Relaxed structures from a DFT study of Zr on Al's site in AlN (P63mc)

They can include metastable forms and reference structures, such as a clean host or a free molecule. Learned potentials proposed many of the starting structures, and made any amorphous part.

A periodic cell (Al77N78Zr, atomic moments summing to 0.6 μB), relaxed in r2SCAN:
156
Lattice="10.8748 2.6908 4.9791 6.2141 5.3816 -9.9581 -1.5535 8.0724 9.9581" pbc="T T T"
Al 7.781 6.286 -7.438
N 4.652 6.273 -5.551
N 10.871 6.275 -5.551
N 7.775 6.275 -5.538
Al 4.659 4.486 -4.965
Al 7.765 4.489 -4.957
Al 6.212 7.179 -4.986
Al 9.323 7.174 -4.96
Al 12.421 7.171 -4.966
N 4.66 4.482 -3.064
N 7.768 4.482 -3.056
N 6.213 7.176 -3.079
N 9.326 7.172 -3.058
N 12.426 7.174 -3.061
N 15.536 7.173 -3.066
N 7.772 9.856 -3.07
N 10.871 9.868 -3.069
N 13.977 9.868 -3.069
Al 3.104 3.585 -2.482
Al 6.212 3.584 -2.48
Al 4.663 6.279 -2.485
Al 7.763 6.281 -2.486
Al 10.876 6.274 -2.465
Al 13.983 6.279 -2.479
Al 6.215 8.966 -2.483
Al 9.324 8.966 -2.478
Al 12.425 8.972 -2.479
Al 15.539 8.976 -2.479
N 3.091 3.578 -0.577
N 6.211 3.583 -0.582
N 4.661 6.276 -0.582
N 7.763 6.28 -0.589
N 10.879 6.266 -0.553
N 13.985 6.278 -0.585
N 6.215 8.964 -0.58
N 9.331 8.956 -0.583
N 12.43 8.972 -0.583
N 7.805 11.61 -0.58
N 4.665 11.663 -0.576
N 10.885 11.651 -0.578
N 13.985 11.66 -0.579
Al 3.175 1.774 0.021
Al 4.658 4.482 0.007
Al 7.756 4.49 -0.001
Al 1.579 4.558 0.019
Al 3.123 7.196 0.013
Al 6.213 7.172 0.01
Al 9.315 7.173 -0.002
Al 12.44 7.182 -0.001
Al 7.781 9.839 0.012
Al 4.665 9.867 0.012
Al 10.877 9.86 0.011
Al 13.983 9.867 0.011
Al 6.263 12.482 0.026
Al 9.335 12.547 0.011
Al 12.432 12.552 0.011
Al 10.876 4.48 0.059
N 3.123 1.793 1.915
N 1.556 4.503 1.912
N 4.65 4.489 1.904
N 7.742 4.494 1.889
N 3.112 7.183 1.91
N 6.211 7.177 1.911
N 9.302 7.192 1.888
N 12.449 7.197 1.889
N 4.663 9.87 1.911
N 7.762 9.869 1.91
N 10.873 9.863 1.912
N 13.988 9.874 1.91
N 12.427 12.547 1.909
N 6.218 12.556 1.919
N 9.322 12.556 1.912
N 15.536 12.557 1.915
N 0.014 1.81 2.006
N 10.874 4.48 2.015
Al 9.254 3.549 2.468
Al 3.101 3.588 2.501
Al 6.198 3.589 2.502
Al 1.559 6.291 2.504
Al 4.658 6.28 2.502
Al 7.765 6.28 2.494
Al 10.88 6.356 2.454
Al 3.111 8.973 2.501
Al 6.213 8.971 2.502
Al 9.312 8.982 2.503
Al 12.438 8.986 2.501
Al 4.662 11.664 2.505
Al 7.77 11.662 2.509
Al 10.873 11.658 2.503
Al 13.984 11.664 2.504
Al 9.33 14.347 2.51
Al 12.426 14.334 2.507
N 9.125 3.465 4.332
N 10.852 6.546 4.333
N -0.005 3.605 4.416
N 3.092 3.585 4.401
N 6.163 3.584 4.398
N 1.56 6.281 4.398
N 4.655 6.281 4.401
N 7.766 6.275 4.399
N 3.111 8.97 4.396
N 6.212 8.971 4.403
N 9.291 9.023 4.402
N 12.447 9.021 4.4
N 4.66 11.663 4.405
N 7.76 11.674 4.407
N 10.864 11.66 4.402
N 13.987 11.671 4.404
N 12.401 14.309 4.404
Zr 10.923 4.534 4.771
Al 1.55 4.488 4.994
Al 4.635 4.487 4.991
Al 7.71 4.467 4.994
Al 3.106 7.18 4.992
Al 6.206 7.175 4.99
Al 9.27 7.254 5
Al 1.564 9.871 4.98
Al 4.66 9.868 4.989
Al 7.749 9.893 4.999
Al 10.869 9.877 4.992
Al 12.417 12.536 4.998
Al 9.318 12.558 4.998
Al 13.943 15.199 4.998
N 0.011 7.148 6.869
N 3.11 7.176 6.892
N 6.214 7.176 6.888
N 9.316 7.186 6.892
N 1.583 9.873 6.87
N 4.671 9.867 6.884
N 7.766 9.876 6.899
N 10.875 9.871 6.896
N 9.32 12.557 6.901
N 12.425 12.552 6.901
Al 0.073 8.932 7.443
Al 1.565 6.262 7.482
Al 4.663 6.277 7.483
Al 7.768 6.279 7.481
Al 10.879 6.296 7.502
Al 3.127 8.969 7.482
Al 6.217 8.969 7.48
Al 9.32 8.975 7.483
Al 7.769 11.666 7.497
Al 10.87 11.662 7.495
N 0.212 8.816 9.314
N 3.161 8.961 9.379
N 6.228 8.964 9.375
N 9.325 8.969 9.375
N 7.774 11.663 9.405
N 10.87 11.661 9.405
Al 9.318 7.179 9.975
Al 4.688 9.864 9.975
Al 7.774 9.854 9.962
Al 10.879 9.853 9.962
N 7.766 9.838 11.85
N 4.669 9.866 11.874
Al 9.326 8.967 12.457

A periodic cell (Al31N32Zr, charge -1, atomic moments summing to 1 μB), relaxed in r2SCAN:
64
Lattice="7.7677 2.6908 -4.9791 -1.5535 8.0724 -4.9791 7.7677 2.6908 4.9791" pbc="T T T"
N 4.654 9.878 -8.041
N 7.775 9.857 -8.021
Al 3.107 8.981 -7.434
Al 6.203 8.982 -7.446
N 7.654 6.591 -5.649
N 6.168 9.038 -5.558
N 10.87 11.621 -5.557
N 4.631 6.292 -5.548
N 3.104 8.996 -5.542
N 9.343 8.955 -5.543
Zr 7.917 4.567 -5.168
Al 9.332 7.102 -4.964
Al 3.076 7.196 -4.969
Al 7.774 9.837 -4.979
Al 4.632 9.902 -4.961
Al 10.869 9.852 -4.953
Al 12.394 12.54 -4.959
Al 6.13 7.269 -4.948
N 1.573 4.498 -3.089
N 4.662 4.495 -3.075
N 3.103 7.174 -3.07
N 6.206 7.189 -3.051
N 12.41 7.202 -3.074
N 7.769 9.844 -3.097
N 4.658 9.857 -3.073
N 10.871 9.879 -3.052
N 13.956 9.89 -3.093
N 10.895 4.481 -3.037
N 9.321 7.19 -3.046
N 7.773 4.487 -2.944
Al 3.107 3.587 -2.473
Al 6.211 3.6 -2.464
Al 0.007 3.655 -2.507
Al 1.566 6.269 -2.45
Al 4.656 6.28 -2.479
Al 7.778 6.286 -2.455
Al 10.865 6.28 -2.478
Al 3.113 8.959 -2.472
Al 6.217 8.985 -2.472
Al 9.321 8.97 -2.474
Al 12.424 8.984 -2.467
Al 9.335 3.597 -2.445
N 1.77 0.655 -0.673
N 3.198 3.644 -0.606
N 6.216 3.613 -0.552
N 13.799 6.185 -0.636
N 4.662 6.3 -0.585
N 10.849 6.262 -0.585
N 9.347 8.912 -0.578
N 6.206 8.971 -0.572
N 9.333 3.576 -0.54
N 7.756 6.286 -0.543
Al 3.054 1.85 0.018
Al 4.684 4.525 0.014
Al 7.775 4.483 0.031
Al 10.895 4.478 -0.002
Al 6.197 7.185 0.006
Al 9.33 7.152 0.009
Al 12.385 7.172 0.012
Al 7.804 9.762 0.037
N 10.905 4.497 1.882
N 7.755 4.481 1.985
Al 6.158 3.568 2.492
Al 9.385 3.568 2.461

A periodic cell (Al31N32Zr, charge +1), relaxed in HSE06:
64
Lattice="7.7677 2.6908 -4.9791 -1.5535 8.0724 -4.9791 7.7677 2.6908 4.9791" pbc="T T T"
N 4.66 9.878 -8.052
N 7.771 9.87 -8.05
Al 3.114 8.964 -7.462
Al 6.212 8.98 -7.464
N 4.676 6.27 -5.558
N 7.765 6.436 -5.615
N 3.14 8.96 -5.567
N 6.211 9 -5.569
N 9.333 8.992 -5.569
N 10.861 11.639 -5.568
Zr 7.766 4.485 -5.045
Al 3.114 7.17 -4.978
Al 6.181 7.234 -4.965
Al 9.349 7.228 -4.968
Al 4.667 9.869 -4.97
Al 7.772 9.858 -4.974
Al 10.876 9.866 -4.968
Al 12.397 12.506 -4.967
N 1.564 4.493 -3.08
N 4.659 4.483 -3.068
N 10.872 4.478 -3.071
N 3.109 7.174 -3.084
N 6.213 7.177 -3.068
N 9.31 7.169 -3.074
N 12.403 7.184 -3.082
N 7.77 9.847 -3.081
N 4.658 9.852 -3.08
N 10.873 9.866 -3.069
N 13.961 9.882 -3.082
N 7.765 4.486 -2.979
Al 3.103 3.585 -2.482
Al 1.565 6.282 -2.485
Al 4.656 6.28 -2.486
Al 10.864 6.274 -2.486
Al 3.108 8.957 -2.485
Al 6.214 8.973 -2.482
Al 9.328 8.964 -2.484
Al 12.424 8.971 -2.483
Al 6.183 3.576 -2.436
Al 9.348 3.571 -2.435
Al 7.761 6.311 -2.436
N 1.691 0.817 -0.635
N 3.096 3.579 -0.58
N 13.844 6.202 -0.634
N 4.655 6.281 -0.589
N 10.847 6.265 -0.59
N 9.344 8.944 -0.588
N 6.215 8.981 -0.58
N 6.203 3.595 -0.545
N 9.319 3.588 -0.544
N 7.755 6.285 -0.545
Al 3.173 1.79 0.013
Al 4.642 4.498 0.005
Al 7.763 4.488 0.033
Al 10.883 4.483 0.005
Al 6.192 7.183 0.005
Al 9.323 7.168 0.008
Al 12.36 7.175 0.014
Al 7.803 9.81 0.012
N 10.892 4.491 1.898
N 7.763 4.487 1.985
Al 6.163 3.564 2.442
Al 9.366 3.561 2.44
Al 7.762 6.334 2.44

A periodic cell (Al31N32Zr, net moment 1 μB), relaxed in HSE06:
64
Lattice="7.7677 2.6908 -4.9791 -1.5535 8.0724 -4.9791 7.7677 2.6908 4.9791" pbc="T T T"
N 4.656 9.879 -8.043
N 7.771 9.867 -8.034
Al 3.116 8.971 -7.452
Al 6.205 8.986 -7.458
N 4.67 6.266 -5.551
N 7.74 6.533 -5.624
N 3.142 8.96 -5.56
N 6.196 9.016 -5.565
N 9.339 8.997 -5.561
N 10.861 11.623 -5.561
Zr 7.813 4.54 -5.185
Al 3.11 7.167 -4.973
Al 9.336 7.232 -4.954
Al 6.167 7.251 -4.951
Al 4.658 9.88 -4.969
Al 7.769 9.861 -4.978
Al 10.875 9.864 -4.956
Al 12.389 12.522 -4.957
N 1.565 4.498 -3.08
N 4.647 4.482 -3.056
N 10.882 4.476 -3.056
N 3.108 7.172 -3.079
N 6.207 7.183 -3.054
N 9.31 7.178 -3.063
N 12.396 7.187 -3.086
N 4.656 9.848 -3.082
N 7.77 9.839 -3.089
N 10.871 9.868 -3.057
N 13.951 9.889 -3.086
N 7.77 4.498 -2.965
Al 3.095 3.578 -2.474
Al 6.211 3.601 -2.464
Al -0.009 3.663 -2.527
Al 1.564 6.285 -2.474
Al 4.655 6.276 -2.482
Al 10.858 6.273 -2.48
Al 3.111 8.954 -2.474
Al 6.212 8.977 -2.473
Al 9.324 8.963 -2.472
Al 12.424 8.968 -2.474
Al 9.321 3.598 -2.45
Al 7.764 6.284 -2.441
N 1.748 0.746 -0.649
N 3.081 3.569 -0.573
N 13.792 6.164 -0.64
N 4.648 6.275 -0.584
N 10.838 6.262 -0.588
N 9.348 8.927 -0.58
N 6.21 8.977 -0.573
N 6.193 3.597 -0.548
N 9.317 3.587 -0.541
N 7.749 6.284 -0.535
Al 3.155 1.768 0.026
Al 4.636 4.489 0.005
Al 7.756 4.484 0.037
Al 10.883 4.479 0.002
Al 6.187 7.181 0.006
Al 9.32 7.159 0.012
Al 12.375 7.153 0.023
Al 7.807 9.798 0.027
N 10.896 4.49 1.892
N 7.76 4.485 2.014
Al 6.145 3.557 2.473
Al 9.382 3.551 2.455

A periodic cell (Al31N32Zr, charge -1, net moment 2 μB), relaxed in HSE06:
64
Lattice="7.7677 2.6908 -4.9791 -1.5535 8.0724 -4.9791 7.7677 2.6908 4.9791" pbc="T T T"
N 4.655 9.868 -8.038
N 7.778 9.857 -8.029
Al 6.21 8.981 -7.456
Al 3.114 8.97 -7.447
N 7.759 6.592 -5.621
N 3.163 8.964 -5.557
N 6.2 9.022 -5.567
N 9.356 9.003 -5.56
N 10.862 11.611 -5.559
N 4.673 6.27 -5.544
Zr 7.771 4.482 -5.322
Al 3.111 7.172 -4.973
Al 4.67 9.887 -4.97
Al 7.778 9.86 -4.985
Al 0.05 7.128 -4.947
Al 6.193 7.248 -4.946
Al 9.332 7.231 -4.949
Al 10.882 9.861 -4.949
Al 12.385 12.518 -4.949
N 1.564 4.494 -3.086
N 10.888 4.48 -3.05
N 3.109 7.174 -3.079
N 9.316 7.179 -3.059
N 12.397 7.188 -3.093
N 7.777 9.84 -3.097
N 4.658 9.851 -3.086
N 13.955 9.887 -3.093
N 4.637 4.484 -3.048
N 7.763 4.487 -2.981
N 6.203 7.195 -3.048
N 10.879 9.864 -3.048
Al 3.086 3.572 -2.47
Al 6.221 3.601 -2.48
Al 9.304 3.597 -2.477
Al -0.01 3.651 -2.492
Al 1.567 6.277 -2.471
Al 4.659 6.279 -2.482
Al 7.759 6.266 -2.48
Al 10.862 6.275 -2.477
Al 3.115 8.958 -2.471
Al 6.217 8.994 -2.47
Al 9.324 8.963 -2.468
Al 12.441 8.962 -2.466
N 1.833 0.735 -0.652
N 3.091 3.575 -0.57
N 6.194 3.599 -0.561
N 9.324 3.585 -0.561
N 13.704 6.128 -0.642
N 4.655 6.281 -0.585
N 7.747 6.289 -0.561
N 10.821 6.263 -0.588
N 9.352 8.922 -0.578
N 6.216 8.988 -0.569
Al 3.172 1.773 0.032
Al 4.644 4.492 0.001
Al 7.762 4.487 0.024
Al 10.884 4.478 -0.005
Al 6.199 7.185 0.001
Al 9.307 7.155 0.009
Al 12.354 7.157 0.033
N 10.902 4.489 1.882
N 7.767 4.485 1.965
Al 6.154 3.563 2.488
Al 9.379 3.554 2.476

A periodic cell (Al31N32Zr, charge -2, net moment 3 μB), relaxed in HSE06:
64
Lattice="7.7677 2.6908 -4.9791 -1.5535 8.0724 -4.9791 7.7677 2.6908 4.9791" pbc="T T T"
N 7.789 9.816 -7.985
N 4.625 9.869 -8.012
Al 6.193 8.985 -7.453
Al 3.07 8.985 -7.438
N 7.702 6.481 -5.658
N 4.62 6.301 -5.56
N 6.169 9.01 -5.569
N 9.357 8.948 -5.543
N 3.099 8.991 -5.537
N 10.91 11.639 -5.543
Zr 7.974 4.365 -4.958
Al 3.064 7.2 -4.968
Al 6.177 7.218 -4.991
Al 7.776 9.835 -5.035
Al 4.633 9.879 -4.963
Al 10.868 9.87 -4.955
Al 9.294 7.109 -4.946
Al -0.052 7.203 -4.934
Al 12.472 12.613 -4.946
N 7.754 9.828 -3.156
N 1.552 4.482 -3.082
N 4.636 4.497 -3.089
N 3.1 7.179 -3.067
N 6.191 7.191 -3.088
N 12.379 7.214 -3.096
N 4.662 9.869 -3.082
N 10.845 9.883 -3.052
N 13.923 9.889 -3.096
N 10.929 4.491 -3.006
N 9.301 7.204 -3.033
N 7.676 4.538 -2.78
Al 3.095 3.584 -2.503
Al 9.292 3.604 -2.536
Al 4.653 6.282 -2.493
Al 10.85 6.288 -2.474
Al 6.211 8.982 -2.503
Al 9.289 8.993 -2.459
Al 12.395 8.988 -2.475
Al 6.161 3.586 -2.431
Al 1.569 6.253 -2.447
Al 7.742 6.326 -2.43
Al 3.136 8.969 -2.447
N 1.816 0.745 -0.86
N 13.773 6.233 -0.679
N 3.127 3.612 -0.622
N 9.339 3.577 -0.573
N 4.647 6.286 -0.596
N 10.817 6.297 -0.59
N 6.202 8.94 -0.621
N 9.298 8.965 -0.558
N 6.166 3.591 -0.531
N 7.74 6.319 -0.531
Al 7.758 4.49 -0.062
Al 10.905 4.493 -0.056
Al 3.058 1.825 0.045
Al 4.629 4.508 0.001
Al 6.178 7.191 0.001
Al 9.296 7.193 0.016
Al 12.373 7.185 -0.012
N 10.901 4.516 1.822
N 7.751 4.495 1.899
Al 9.362 3.564 2.319
Al 6.159 3.598 2.461
Al 7.731 6.322 2.461

A periodic cell (Al31N32Zr, charge -3, net moment 2 μB), relaxed in HSE06:
64
Lattice="7.7677 2.6908 -4.9791 -1.5535 8.0724 -4.9791 7.7677 2.6908 4.9791" pbc="T T T"
N 4.63 9.854 -7.986
N 7.8 9.71 -7.864
Al 3.052 8.985 -7.411
Al 6.188 8.952 -7.415
N 7.714 6.469 -5.637
N 4.627 6.297 -5.53
N 9.394 8.923 -5.508
N 3.073 8.982 -5.501
N 6.147 8.985 -5.54
N 10.95 11.619 -5.508
Al 7.783 9.816 -5.078
Zr 8.043 4.325 -4.974
Al 4.623 4.491 -4.96
Al 6.189 7.204 -4.96
Al 9.313 7.09 -4.92
Al 3.067 7.198 -4.933
Al 4.62 9.866 -4.937
Al 10.89 9.857 -4.919
Al 12.498 12.606 -4.92
Al -0.03 7.302 -4.85
N 7.764 9.803 -3.198
N 1.57 4.454 -3.06
N 4.642 4.487 -3.06
N 6.202 7.19 -3.059
N 12.396 7.223 -3.075
N 4.695 9.867 -3.059
N 13.923 9.87 -3.075
N 3.12 7.167 -3.033
N 9.315 7.208 -3.008
N 10.851 9.88 -3.018
N 11.026 4.534 -2.885
Al 9.338 3.578 -2.664
N 7.679 4.536 -2.746
Al 3.104 3.551 -2.476
Al 4.674 6.27 -2.463
Al 6.244 8.99 -2.476
Al 6.175 3.576 -2.422
Al 1.597 6.214 -2.405
Al 7.758 6.318 -2.422
Al 10.876 6.308 -2.436
Al 3.185 8.963 -2.405
Al 9.28 9.009 -2.432
Al 12.401 8.985 -2.447
N 1.784 0.763 -1.038
N 13.789 6.229 -0.657
N 3.134 3.578 -0.589
N 9.354 3.568 -0.569
N 4.669 6.273 -0.568
N 10.827 6.327 -0.561
N 6.236 8.95 -0.589
N 6.16 3.57 -0.529
N 7.756 6.333 -0.529
N 9.293 8.991 -0.522
Al 7.761 4.488 -0.123
Al 10.925 4.495 -0.099
Al 4.633 4.485 0.023
Al 6.199 7.198 0.023
Al 9.301 7.21 0.042
Al 2.982 1.755 0.13
N 7.721 4.511 1.828
N 10.927 4.519 1.781
Al 9.341 3.576 2.181
Al 6.176 3.599 2.472
Al 7.738 6.305 2.472

A periodic cell (Al31N32Zr, charge -2, net moment 1 μB), relaxed in HSE06:
64
Lattice="7.7677 2.6908 -4.9791 -1.5535 8.0724 -4.9791 7.7677 2.6908 4.9791" pbc="T T T"
N 7.775 9.849 -8.02
N 4.667 9.853 -8.037
Al 3.12 8.966 -7.445
Al 6.219 8.96 -7.445
N 7.727 6.644 -5.583
N 3.162 8.968 -5.552
N 6.19 9.039 -5.557
N 9.361 9.006 -5.551
N 10.872 11.604 -5.561
N 4.661 6.273 -5.531
Zr 7.832 4.519 -5.413
Al 3.1 7.174 -4.969
Al 4.663 9.907 -4.966
Al 7.777 9.87 -4.976
Al 0.05 7.1 -4.935
Al 9.324 7.227 -4.941
Al 6.167 7.267 -4.929
Al 10.888 9.859 -4.94
Al 12.391 12.522 -4.945
N 1.561 4.512 -3.104
N 3.101 7.177 -3.074
N 9.319 7.193 -3.052
N 12.401 7.187 -3.086
N 4.653 9.857 -3.082
N 7.779 9.867 -3.092
N 13.982 9.87 -3.085
N 4.608 4.478 -3.038
N 7.76 4.492 -3.018
N 10.892 4.483 -3.047
N 6.186 7.206 -3.036
N 10.894 9.859 -3.04
Al 0.043 3.59 -2.455
Al 6.211 3.6 -2.516
Al 9.3 3.6 -2.501
Al 1.561 6.272 -2.464
Al 4.648 6.274 -2.476
Al 7.756 6.27 -2.504
Al 10.865 6.28 -2.479
Al 3.118 8.963 -2.468
Al 6.22 9.016 -2.463
Al 9.321 8.981 -2.466
Al 12.466 8.953 -2.455
Al 3.031 3.539 -2.442
N 1.854 0.686 -0.622
N 6.181 3.598 -0.605
N 9.329 3.583 -0.593
N 13.703 6.128 -0.608
N 4.657 6.28 -0.578
N 7.746 6.287 -0.591
N 10.82 6.259 -0.593
N 9.356 8.911 -0.58
N 6.216 8.975 -0.563
N 3.097 3.582 -0.542
Al 3.159 1.773 0.036
Al 4.654 4.489 0.007
Al 7.754 4.477 -0.016
Al 10.888 4.472 -0.015
Al 9.304 7.144 0.002
Al 6.209 7.172 0.011
Al 12.351 7.15 0.046
N 7.732 4.455 1.861
N 10.926 4.476 1.861
Al 6.172 3.578 2.516
Al 9.361 3.626 2.505

A periodic cell (Al31N32Zr, charge +1), relaxed in DD-RSH-CAM:
64
Lattice="7.7677 2.6908 -4.9791 -1.5535 8.0724 -4.9791 7.7677 2.6908 4.9791" pbc="T T T"
N 4.66 9.878 -8.056
N 7.77 9.872 -8.051
Al 3.115 8.964 -7.463
Al 6.211 8.981 -7.464
N 4.676 6.268 -5.558
N 7.765 6.426 -5.608
N 3.142 8.961 -5.569
N 6.211 9.001 -5.57
N 9.329 8.993 -5.569
N 10.857 11.639 -5.57
Zr 7.768 4.485 -5.046
Al 3.115 7.171 -4.978
Al 6.182 7.237 -4.968
Al 9.348 7.232 -4.97
Al 4.667 9.867 -4.97
Al 7.771 9.863 -4.973
Al 10.872 9.867 -4.97
Al 12.391 12.505 -4.971
N 1.564 4.495 -3.08
N 4.659 4.484 -3.069
N 10.871 4.478 -3.073
N 3.11 7.172 -3.084
N 6.215 7.176 -3.07
N 9.309 7.17 -3.076
N 12.403 7.182 -3.081
N 7.771 9.847 -3.081
N 4.656 9.851 -3.081
N 10.875 9.866 -3.071
N 13.963 9.884 -3.082
N 7.763 4.486 -2.987
Al 3.102 3.585 -2.482
Al 1.565 6.285 -2.485
Al 4.657 6.281 -2.484
Al 10.862 6.274 -2.485
Al 3.107 8.955 -2.485
Al 6.213 8.974 -2.482
Al 9.329 8.965 -2.484
Al 12.425 8.971 -2.483
Al 6.182 3.575 -2.433
Al 9.347 3.573 -2.432
Al 7.763 6.31 -2.432
N 1.683 0.82 -0.63
N 3.097 3.58 -0.579
N 13.854 6.207 -0.63
N 4.654 6.282 -0.587
N 10.844 6.265 -0.59
N 9.347 8.943 -0.589
N 6.214 8.982 -0.58
N 6.201 3.593 -0.545
N 9.316 3.59 -0.546
N 7.757 6.284 -0.545
Al 3.176 1.787 0.01
Al 4.645 4.499 0.007
Al 7.759 4.487 0.032
Al 10.88 4.483 0.006
Al 6.195 7.181 0.007
Al 9.322 7.169 0.009
Al 12.359 7.17 0.012
Al 7.808 9.808 0.01
N 10.892 4.491 1.898
N 7.764 4.486 1.99
Al 6.16 3.561 2.442
Al 9.371 3.558 2.442
Al 7.763 6.338 2.443

A periodic cell (Al31N32Zr, net moment 1 μB), relaxed in DD-RSH-CAM:
64
Lattice="7.7677 2.6908 -4.9791 -1.5535 8.0724 -4.9791 7.7677 2.6908 4.9791" pbc="T T T"
N 4.656 9.879 -8.044
N 7.771 9.867 -8.034
Al 3.116 8.971 -7.453
Al 6.205 8.987 -7.458
N 4.67 6.267 -5.552
N 7.74 6.531 -5.623
N 3.143 8.96 -5.56
N 6.197 9.016 -5.565
N 9.338 8.998 -5.561
N 10.86 11.624 -5.561
Zr 7.812 4.539 -5.181
Al 3.11 7.166 -4.973
Al 9.335 7.234 -4.956
Al 6.169 7.251 -4.953
Al 4.658 9.879 -4.968
Al 7.769 9.862 -4.976
Al 10.874 9.864 -4.958
Al 12.387 12.523 -4.959
N 1.565 4.498 -3.08
N 4.647 4.482 -3.058
N 10.882 4.476 -3.058
N 3.108 7.172 -3.079
N 6.207 7.183 -3.055
N 9.31 7.178 -3.064
N 12.396 7.186 -3.086
N 4.656 9.848 -3.083
N 7.771 9.839 -3.089
N 10.871 9.868 -3.058
N 13.952 9.889 -3.086
N 7.77 4.497 -2.956
Al 3.096 3.578 -2.474
Al 6.211 3.601 -2.463
Al -0.009 3.665 -2.526
Al 1.564 6.285 -2.475
Al 4.655 6.276 -2.482
Al 10.858 6.273 -2.48
Al 3.111 8.954 -2.474
Al 6.212 8.977 -2.474
Al 9.324 8.963 -2.472
Al 12.424 8.968 -2.475
Al 9.321 3.597 -2.448
Al 7.763 6.284 -2.44
N 1.748 0.747 -0.649
N 3.081 3.57 -0.573
N 13.79 6.163 -0.643
N 4.648 6.276 -0.584
N 10.836 6.262 -0.587
N 9.348 8.927 -0.58
N 6.21 8.977 -0.573
N 6.192 3.596 -0.547
N 9.318 3.587 -0.54
N 7.749 6.286 -0.534
Al 3.157 1.767 0.024
Al 4.637 4.489 0.006
Al 7.756 4.485 0.034
Al 10.883 4.48 0.003
Al 6.188 7.182 0.007
Al 9.32 7.16 0.012
Al 12.374 7.152 0.021
Al 7.808 9.8 0.025
N 10.895 4.49 1.893
N 7.76 4.485 2.014
Al 9.383 3.55 2.457
Al 6.144 3.555 2.473

A periodic cell (Al31N32Zr, charge -1, net moment 2 μB), relaxed in DD-RSH-CAM:
64
Lattice="7.7677 2.6908 -4.9791 -1.5535 8.0724 -4.9791 7.7677 2.6908 4.9791" pbc="T T T"
N 4.654 9.869 -8.039
N 7.778 9.857 -8.031
Al 6.209 8.983 -7.457
Al 3.114 8.97 -7.447
N 7.759 6.595 -5.626
N 3.163 8.964 -5.557
N 6.199 9.023 -5.567
N 9.356 9.004 -5.56
N 10.862 11.611 -5.56
N 4.674 6.27 -5.546
Zr 7.771 4.482 -5.315
Al 3.113 7.171 -4.973
Al 9.329 7.232 -4.951
Al 4.67 9.885 -4.969
Al 7.777 9.86 -4.983
Al 10.881 9.862 -4.951
Al 12.383 12.52 -4.951
Al 0.052 7.13 -4.949
Al 6.196 7.248 -4.949
N 1.565 4.495 -3.087
N 4.639 4.483 -3.051
N 10.888 4.479 -3.051
N 3.11 7.173 -3.079
N 6.204 7.194 -3.05
N 9.314 7.179 -3.061
N 12.396 7.188 -3.092
N 7.776 9.839 -3.097
N 4.658 9.85 -3.086
N 10.877 9.864 -3.05
N 13.954 9.888 -3.092
N 7.763 4.487 -2.963
Al 3.088 3.574 -2.471
Al 6.221 3.601 -2.476
Al 9.305 3.596 -2.473
Al -0.009 3.655 -2.493
Al 1.568 6.277 -2.471
Al 4.66 6.278 -2.483
Al 7.758 6.265 -2.476
Al 10.86 6.275 -2.478
Al 3.115 8.957 -2.471
Al 6.217 8.992 -2.471
Al 9.324 8.962 -2.468
Al 12.438 8.963 -2.468
N 1.835 0.734 -0.656
N 3.09 3.575 -0.571
N 6.193 3.598 -0.557
N 9.325 3.584 -0.557
N 13.702 6.126 -0.647
N 4.655 6.281 -0.586
N 7.748 6.291 -0.557
N 10.82 6.263 -0.588
N 9.353 8.922 -0.578
N 6.216 8.989 -0.57
Al 3.172 1.77 0.03
Al 4.643 4.492 0.002
Al 7.762 4.488 0.024
Al 10.884 4.478 -0.004
Al 6.199 7.186 0.002
Al 9.309 7.157 0.01
Al 12.355 7.154 0.03
N 10.902 4.49 1.883
N 7.766 4.485 1.969
Al 6.151 3.561 2.487
Al 9.381 3.552 2.477

A periodic cell (Al31N32Zr, charge -2, net moment 3 μB), relaxed in DD-RSH-CAM:
64
Lattice="7.7677 2.6908 -4.9791 -1.5535 8.0724 -4.9791 7.7677 2.6908 4.9791" pbc="T T T"
N 7.79 9.812 -7.983
N 4.625 9.871 -8.013
Al 6.192 8.985 -7.454
Al 3.073 8.985 -7.439
N 7.703 6.49 -5.66
N 4.617 6.303 -5.561
N 6.17 9.011 -5.57
N 3.098 8.992 -5.538
N 9.355 8.95 -5.543
N 10.908 11.64 -5.543
Zr 7.971 4.367 -4.953
Al 3.062 7.202 -4.966
Al 6.176 7.219 -4.993
Al 7.775 9.837 -5.031
Al 4.633 9.878 -4.964
Al 10.868 9.87 -4.958
Al 9.295 7.109 -4.948
Al -0.052 7.205 -4.934
Al 12.472 12.613 -4.948
N 7.755 9.829 -3.153
N 1.552 4.482 -3.084
N 4.636 4.495 -3.089
N 3.103 7.177 -3.066
N 6.192 7.192 -3.089
N 12.38 7.214 -3.096
N 4.662 9.869 -3.084
N 10.844 9.884 -3.054
N 13.924 9.889 -3.096
N 10.933 4.492 -3.004
N 9.299 7.204 -3.034
N 7.678 4.537 -2.772
Al 3.094 3.585 -2.503
Al 9.295 3.603 -2.537
Al 4.656 6.281 -2.493
Al 10.849 6.289 -2.475
Al 6.21 8.982 -2.503
Al 9.291 8.991 -2.46
Al 12.394 8.989 -2.476
Al 6.162 3.588 -2.43
Al 1.57 6.253 -2.447
Al 7.742 6.324 -2.43
Al 3.137 8.967 -2.448
N 1.818 0.744 -0.861
N 13.766 6.228 -0.68
N 3.129 3.612 -0.622
N 9.339 3.577 -0.575
N 4.649 6.285 -0.595
N 10.816 6.295 -0.591
N 6.204 8.938 -0.622
N 9.297 8.965 -0.56
N 6.166 3.59 -0.532
N 7.741 6.319 -0.532
Al 7.758 4.49 -0.062
Al 10.903 4.492 -0.052
Al 3.055 1.824 0.045
Al 4.63 4.506 0.002
Al 6.18 7.19 0.002
Al 9.297 7.194 0.015
Al 12.372 7.186 -0.014
N 10.901 4.515 1.825
N 7.75 4.495 1.896
Al 9.361 3.565 2.323
Al 6.159 3.597 2.462
Al 7.732 6.321 2.462
